Relaxed structures: Pt4Ag

In Pt4Ag, a fraction x of the Ag atoms was replaced by Au. Every composition used one cell of 10 atoms with 2 of these sites, and the atoms and the lattice relaxed.

Pt4Ag (C2/m), relaxed in r2SCAN (our DFT code):
{"group": "C2/m", "cell": {"a": 4.799, "b": 2.766, "c": 11.842, "beta": 97.82}, "sites": [["Ag", "2a", 0, 0, 0], ["Pt", "4i", 0.0985, 0.5, 0.7966], ["Pt", "4i", 0.1988, 0, 0.5984]]}

Pt4Ag (C2/m), relaxed in TM (VASP):
{"group": "C2/m", "cell": {"a": 4.784, "b": 2.758, "c": 11.713, "beta": 97.85}, "sites": [["Ag", "2a", 0, 0, 0], ["Pt", "4i", 0.0989, 0.5, 0.7966], ["Pt", "4i", 0.1993, 0, 0.5985]]}

Pt4Ag (C2/m), relaxed in r2SCAN+SOC (our DFT code):
{"group": "C2/m", "cell": {"a": 4.804, "b": 2.774, "c": 11.803, "beta": 97.79}, "sites": [["Ag", "2a", 0, 0, 0], ["Pt", "4i", 0.098, 0.5, 0.796], ["Pt", "4i", 0.1992, 0, 0.5982]]}

Pt4Ag (C2/m), relaxed in WC (SIESTA):
{"group": "C2/m", "cell": {"a": 4.802, "b": 2.769, "c": 11.713, "beta": 97.9}, "sites": [["Ag", "2a", 0, 0, 0], ["Pt", "4i", 0.0992, 0.5, 0.796], ["Pt", "4i", 0.1996, 0, 0.5983]]}

Pt8AgAu (P2/m), relaxed in TM (VASP):
{"group": "P2/m", "cell": {"a": 4.803, "b": 2.766, "c": 11.678, "beta": 97.94}, "sites": [["Ag", "1e", 0.5, 0.5, 0], ["Au", "1a", 0, 0, 0], ["Pt", "2m", 0.1998, 0, 0.599], ["Pt", "2m", 0.4006, 0, 0.2044], ["Pt", "2n", 0.0996, 0.5, 0.7962], ["Pt", "2n", 0.3, 0.5, 0.4023]]}

Pt8AgAu (P2/m), relaxed in r2SCAN+SOC (our DFT code):
{"group": "P2/m", "cell": {"a": 4.828, "b": 2.782, "c": 11.745, "beta": 97.91}, "sites": [["Ag", "1e", 0.5, 0.5, 0], ["Au", "1a", 0, 0, 0], ["Pt", "2m", 0.1998, 0, 0.599], ["Pt", "2m", 0.401, 0, 0.205], ["Pt", "2n", 0.0988, 0.5, 0.796], ["Pt", "2n", 0.3, 0.5, 0.4027]]}

Pt8AgAu (P2/m), relaxed in HSE06 (our DFT code):
{"group": "P2/m", "cell": {"a": 4.765, "b": 2.776, "c": 11.835, "beta": 97.55}, "sites": [["Ag", "1e", 0.5, 0.5, 0], ["Au", "1a", 0, 0, 0], ["Pt", "2m", 0.1979, 0, 0.5989], ["Pt", "2m", 0.401, 0, 0.2046], ["Pt", "2n", 0.0991, 0.5, 0.7961], ["Pt", "2n", 0.302, 0.5, 0.4024]]}

Pt8AgAu (P2/m), relaxed in HISS (our DFT code):
{"group": "P2/m", "cell": {"a": 4.741, "b": 2.767, "c": 11.842, "beta": 97.55}, "sites": [["Ag", "1e", 0.5, 0.5, 0], ["Au", "1a", 0, 0, 0], ["Pt", "2m", 0.1972, 0, 0.5989], ["Pt", "2m", 0.4012, 0, 0.2046], ["Pt", "2n", 0.0988, 0.5, 0.7961], ["Pt", "2n", 0.3027, 0.5, 0.4025]]}

Pt8AgAu (P2/m), relaxed in WC (SIESTA):
{"group": "P2/m", "cell": {"a": 4.824, "b": 2.777, "c": 11.682, "beta": 98.07}, "sites": [["Ag", "1e", 0.5, 0.5, 0], ["Au", "1a", 0, 0, 0], ["Pt", "2m", 0.1995, 0, 0.5987], ["Pt", "2m", 0.4016, 0, 0.2053], ["Pt", "2n", 0.0987, 0.5, 0.7951], ["Pt", "2n", 0.3004, 0.5, 0.4027]]}

Pt4Au (C2/m), relaxed in r2SCAN (our DFT code):
{"group": "C2/m", "cell": {"a": 4.84, "b": 2.787, "c": 11.752, "beta": 97.91}, "sites": [["Au", "2a", 0, 0, 0], ["Pt", "4i", 0.0987, 0.5, 0.7945], ["Pt", "4i", 0.1996, 0, 0.5979]]}

Pt4Au (C2/m), relaxed in TM (VASP):
{"group": "C2/m", "cell": {"a": 4.82, "b": 2.776, "c": 11.647, "beta": 97.97}, "sites": [["Au", "2a", 0, 0, 0], ["Pt", "4i", 0.0989, 0.5, 0.795], ["Pt", "4i", 0.1998, 0, 0.5981]]}

Pt4Au (C2/m), relaxed in WC (SIESTA):
{"group": "C2/m", "cell": {"a": 4.848, "b": 2.789, "c": 11.644, "beta": 98.12}, "sites": [["Au", "2a", 0, 0, 0], ["Pt", "4i", 0.0984, 0.5, 0.7938], ["Pt", "4i", 0.1995, 0, 0.5977]]}
